Relaxed structures: Cd3PCl3

In Cd3PCl3, every Cd atom was replaced by Mg, Ca or Zn. Each began in the structure of Cd3PCl3, and the atoms and the lattice relaxed within its symmetry.

Cd3PCl3 (Pm), relaxed in BEEF-vdW (VASP):
{"group": "Pm", "cell": {"a": 7.046, "b": 4.472, "c": 7.066, "beta": 100.26}, "sites": [["Cd", "1a", 0.0149, 0, 0.0051], ["Cd", "1a", 0.2312, 0, 0.5431], ["Cd", "1b", 0.776, 0.5, 0.3905], ["Cl", "1a", 0.3506, 0, 0.9024], ["Cl", "1b", 0.4089, 0.5, 0.4291], ["Cl", "1b", 0.8838, 0.5, 0.8069], ["P", "1a", 0.9108, 0, 0.3246]]}

Cd3PCl3 (Pm), relaxed in r2SCAN+SOC (our DFT code):
{"group": "Pm", "cell": {"a": 6.954, "b": 4.38, "c": 6.993, "beta": 97.94}, "sites": [["Cd", "1a", 0.0008, 0, 0.0098], ["Cd", "1a", 0.5324, 0, 0.2311], ["Cd", "1b", 0.4072, 0.5, 0.7844], ["Cl", "1a", 0.8888, 0, 0.3381], ["Cl", "1b", 0.4362, 0.5, 0.4165], ["Cl", "1b", 0.8086, 0.5, 0.882], ["P", "1a", 0.3277, 0, 0.9143]]}

Cd3PCl3 (Pm), relaxed in WC (SIESTA):
{"group": "Pm", "cell": {"a": 6.716, "b": 4.39, "c": 6.788, "beta": 102.63}, "sites": [["Cd", "1a", 0.0356, 0, 0.0126], ["Cd", "1a", 0.2122, 0, 0.5609], ["Cd", "1b", 0.7504, 0.5, 0.374], ["Cl", "1a", 0.3821, 0, 0.9232], ["Cl", "1b", 0.3827, 0.5, 0.4277], ["Cl", "1b", 0.9256, 0.5, 0.7923], ["P", "1a", 0.8875, 0, 0.3109]]}

Mg3PCl3 (Pm), relaxed in PBEsol (our DFT code):
{"group": "Pm", "cell": {"a": 6.544, "b": 4.191, "c": 6.934, "beta": 90.77}, "sites": [["Cl", "1a", 0.8546, 0, 0.2966], ["Cl", "1b", 0.4106, 0.5, 0.4509], ["Cl", "1b", 0.8473, 0.5, 0.8245], ["Mg", "1a", 0.4924, 0, 0.2706], ["Mg", "1a", 0.9827, 0, 0.9779], ["Mg", "1b", 0.4623, 0.5, 0.809], ["P", "1a", 0.3517, 0, 0.9466]]}

Mg3PCl3 (Pm), relaxed in BEEF-vdW (VASP):
{"group": "Pm", "cell": {"a": 6.655, "b": 4.208, "c": 7.0, "beta": 91.02}, "sites": [["Cl", "1a", 0.8541, 0, 0.2954], ["Cl", "1b", 0.4066, 0.5, 0.4509], ["Cl", "1b", 0.8463, 0.5, 0.8241], ["Mg", "1a", 0.4936, 0, 0.2693], ["Mg", "1a", 0.9886, 0, 0.9786], ["Mg", "1b", 0.4602, 0.5, 0.81], ["P", "1a", 0.3521, 0, 0.9479]]}

Mg3PCl3 (Pm), relaxed in r2SCAN+SOC (our DFT code):
{"group": "Pm", "cell": {"a": 6.589, "b": 4.184, "c": 6.936, "beta": 90.88}, "sites": [["Cl", "1a", 0.8532, 0, 0.2942], ["Cl", "1b", 0.4114, 0.5, 0.4518], ["Cl", "1b", 0.8458, 0.5, 0.8244], ["Mg", "1a", 0.4927, 0, 0.2711], ["Mg", "1a", 0.985, 0, 0.9766], ["Mg", "1b", 0.4622, 0.5, 0.8101], ["P", "1a", 0.3513, 0, 0.9478]]}

Mg3PCl3 (Pm), relaxed in HSE06 (our DFT code):
{"group": "Pm", "cell": {"a": 6.653, "b": 4.182, "c": 6.992, "beta": 91.11}, "sites": [["Cl", "1a", 0.8513, 0, 0.2895], ["Cl", "1b", 0.419, 0.5, 0.4521], ["Cl", "1b", 0.8424, 0.5, 0.8297], ["Mg", "1a", 0.4944, 0, 0.2683], ["Mg", "1a", 0.9858, 0, 0.9774], ["Mg", "1b", 0.4601, 0.5, 0.8109], ["P", "1a", 0.3487, 0, 0.9483]]}

Ca3PCl3 (Cmmm), relaxed in r2SCAN (our DFT code):
{"group": "Cmmm", "cell": {"a": 8.034, "b": 8.035, "c": 5.681}, "sites": [["Ca", "2c", 0, 0.5, 0.5], ["Ca", "4e", 0.25, 0.25, 0], ["Cl", "2a", 0, 0, 0], ["Cl", "4f", 0.25, 0.25, 0.5], ["P", "2b", 0, 0.5, 0]]}

Ca3PCl3 (started in Cmmm), relaxed in PBEsol (our DFT code):
{"group": "Pm-3m", "cell": {"a": 5.622}, "sites": [["Ca", "3c", 0, 0.5, 0.5], ["Cl", "3d", 0, 0, 0.5], ["P", "1b", 0.5, 0.5, 0.5]]}

Ca3PCl3 (started in Cmmm), relaxed in BEEF-vdW (VASP):
{"group": "Pm-3m", "cell": {"a": 5.746}, "sites": [["Ca", "3c", 0, 0.5, 0.5], ["Cl", "3d", 0, 0, 0.5], ["P", "1b", 0.5, 0.5, 0.5]]}

Ca3PCl3 (started in Cmmm), relaxed in r2SCAN+SOC (our DFT code):
{"group": "Pm-3m", "cell": {"a": 5.681}, "sites": [["Ca", "3c", 0, 0.5, 0.5], ["Cl", "3d", 0, 0, 0.5], ["P", "1b", 0.5, 0.5, 0.5]]}

Ca3PCl3 (started in Cmmm), relaxed in HSE06 (our DFT code):
{"group": "Pm-3m", "cell": {"a": 5.698}, "sites": [["Ca", "3c", 0, 0.5, 0.5], ["Cl", "3d", 0, 0, 0.5], ["P", "1b", 0.5, 0.5, 0.5]]}

Ca3PCl3 (started in Cmmm), relaxed in WC (SIESTA):
{"group": "Pm-3m", "cell": {"a": 5.634}, "sites": [["Ca", "3c", 0, 0.5, 0.5], ["Cl", "3d", 0, 0, 0.5], ["P", "1b", 0.5, 0.5, 0.5]]}

Zn3PCl3 (Pm), relaxed in PBEsol (our DFT code):
{"group": "Pm", "cell": {"a": 6.402, "b": 3.92, "c": 6.627, "beta": 91.67}, "sites": [["Cl", "1a", 0.857, 0, 0.301], ["Cl", "1b", 0.4097, 0.5, 0.4479], ["Cl", "1b", 0.8377, 0.5, 0.8299], ["P", "1a", 0.3459, 0, 0.9434], ["Zn", "1a", 0.5024, 0, 0.2535], ["Zn", "1a", 0.9968, 0, 0.9883], ["Zn", "1b", 0.4522, 0.5, 0.8123]]}

Zn3PCl3 (Pm), relaxed in BEEF-vdW (VASP):
{"group": "Pm", "cell": {"a": 6.539, "b": 4.03, "c": 6.761, "beta": 91.65}, "sites": [["Cl", "1a", 0.8589, 0, 0.3047], ["Cl", "1b", 0.4006, 0.5, 0.4449], ["Cl", "1b", 0.8414, 0.5, 0.8296], ["P", "1a", 0.349, 0, 0.9433], ["Zn", "1a", 0.0022, 0, 0.9907], ["Zn", "1a", 0.5051, 0, 0.2514], ["Zn", "1b", 0.4444, 0.5, 0.8116]]}

Zn3PCl3 (Pm), relaxed in r2SCAN+SOC (our DFT code):
{"group": "Pm", "cell": {"a": 6.432, "b": 3.942, "c": 6.659, "beta": 91.69}, "sites": [["Cl", "1a", 0.8572, 0, 0.3007], ["Cl", "1b", 0.4081, 0.5, 0.4475], ["Cl", "1b", 0.8386, 0.5, 0.8294], ["P", "1a", 0.3469, 0, 0.944], ["Zn", "1a", 0.5023, 0, 0.2537], ["Zn", "1a", 0.9985, 0, 0.9879], ["Zn", "1b", 0.45, 0.5, 0.813]]}

Zn3PCl3 (Pm), relaxed in HSE06 (our DFT code):
{"group": "Pm", "cell": {"a": 6.51, "b": 3.978, "c": 6.75, "beta": 91.55}, "sites": [["Cl", "1a", 0.8543, 0, 0.295], ["Cl", "1b", 0.4144, 0.5, 0.4488], ["Cl", "1b", 0.8382, 0.5, 0.8331], ["P", "1a", 0.3462, 0, 0.9456], ["Zn", "1a", 0.5015, 0, 0.2534], ["Zn", "1a", 0.9982, 0, 0.9865], ["Zn", "1b", 0.4489, 0.5, 0.8138]]}

Zn3PCl3 (Pm), relaxed in WC (SIESTA):
{"group": "Pm", "cell": {"a": 6.393, "b": 3.945, "c": 6.648, "beta": 91.61}, "sites": [["Cl", "1a", 0.8608, 0, 0.3094], ["Cl", "1b", 0.3995, 0.5, 0.4445], ["Cl", "1b", 0.8404, 0.5, 0.827], ["P", "1a", 0.3478, 0, 0.9415], ["Zn", "1a", 0.5039, 0, 0.2529], ["Zn", "1a", 0.9964, 0, 0.9919], ["Zn", "1b", 0.4528, 0.5, 0.8091]]}

Ca3PCl3 (Pm), held on the lattice of Cd3PCl3, relaxed in r2SCAN (our DFT code):
{"group": "Pm", "cell": {"a": 6.954, "b": 4.382, "c": 6.99, "beta": 98.05}, "sites": [["Ca", "1a", 0.5228, 0, 0.3243], ["Ca", "1a", 0.9799, 0, 0.9722], ["Ca", "1b", 0.4534, 0.5, 0.7969], ["Cl", "1a", 0.9009, 0, 0.3303], ["Cl", "1b", 0.3409, 0.5, 0.4221], ["Cl", "1b", 0.841, 0.5, 0.7671], ["P", "1a", 0.3626, 0, 0.9634]]}

Ca3PCl3 (Pm), held on the lattice of Cd3PCl3, relaxed in PBEsol (our DFT code):
{"group": "Pm", "cell": {"a": 6.933, "b": 4.321, "c": 7.057, "beta": 94.99}, "sites": [["Ca", "1a", 0.5078, 0, 0.3146], ["Ca", "1a", 0.9821, 0, 0.9727], ["Ca", "1b", 0.4703, 0.5, 0.7965], ["Cl", "1a", 0.8841, 0, 0.3224], ["Cl", "1b", 0.3356, 0.5, 0.4363], ["Cl", "1b", 0.8572, 0.5, 0.7708], ["P", "1a", 0.3644, 0, 0.9629]]}

Ca3PCl3 (Pm), held on the lattice of Cd3PCl3, relaxed in BEEF-vdW (VASP):
{"group": "Pm", "cell": {"a": 7.049, "b": 4.473, "c": 7.066, "beta": 100.18}, "sites": [["Ca", "1a", 0.3179, 0, 0.5291], ["Ca", "1a", 0.9774, 0, 0.9838], ["Ca", "1b", 0.7959, 0.5, 0.4406], ["Cl", "1a", 0.3341, 0, 0.9058], ["Cl", "1b", 0.4132, 0.5, 0.3528], ["Cl", "1b", 0.7811, 0.5, 0.832], ["P", "1a", 0.9567, 0, 0.3575]]}

Ca3PCl3 (Pm), held on the lattice of Cd3PCl3, relaxed in r2SCAN+SOC (our DFT code):
{"group": "Pm", "cell": {"a": 6.953, "b": 4.38, "c": 6.991, "beta": 98.01}, "sites": [["Ca", "1a", 0.5227, 0, 0.3243], ["Ca", "1a", 0.9799, 0, 0.9721], ["Ca", "1b", 0.4536, 0.5, 0.7968], ["Cl", "1a", 0.9008, 0, 0.3303], ["Cl", "1b", 0.3406, 0.5, 0.4223], ["Cl", "1b", 0.8411, 0.5, 0.7669], ["P", "1a", 0.3627, 0, 0.9635]]}

Ca3PCl3 (Pm), held on the lattice of Cd3PCl3, relaxed in HSE06 (our DFT code):
{"group": "Pm", "cell": {"a": 7.05, "b": 4.356, "c": 7.224, "beta": 93.8}, "sites": [["Ca", "1a", 0.5019, 0, 0.3047], ["Ca", "1a", 0.9862, 0, 0.973], ["Ca", "1b", 0.4722, 0.5, 0.7984], ["Cl", "1a", 0.8748, 0, 0.3152], ["Cl", "1b", 0.3458, 0.5, 0.4435], ["Cl", "1b", 0.8576, 0.5, 0.7803], ["P", "1a", 0.3632, 0, 0.9611]]}

Ca3PCl3 (Pm), held on the lattice of Cd3PCl3, relaxed in WC (SIESTA):
{"group": "Pm", "cell": {"a": 6.716, "b": 4.39, "c": 6.787, "beta": 102.68}, "sites": [["Ca", "1a", 0.353, 0, 0.5597], ["Ca", "1a", 0.9839, 0, 0.976], ["Ca", "1b", 0.7702, 0.5, 0.3937], ["Cl", "1a", 0.369, 0, 0.947], ["Cl", "1b", 0.3759, 0.5, 0.3426], ["Cl", "1b", 0.7577, 0.5, 0.8104], ["P", "1a", 0.9666, 0, 0.3723]]}
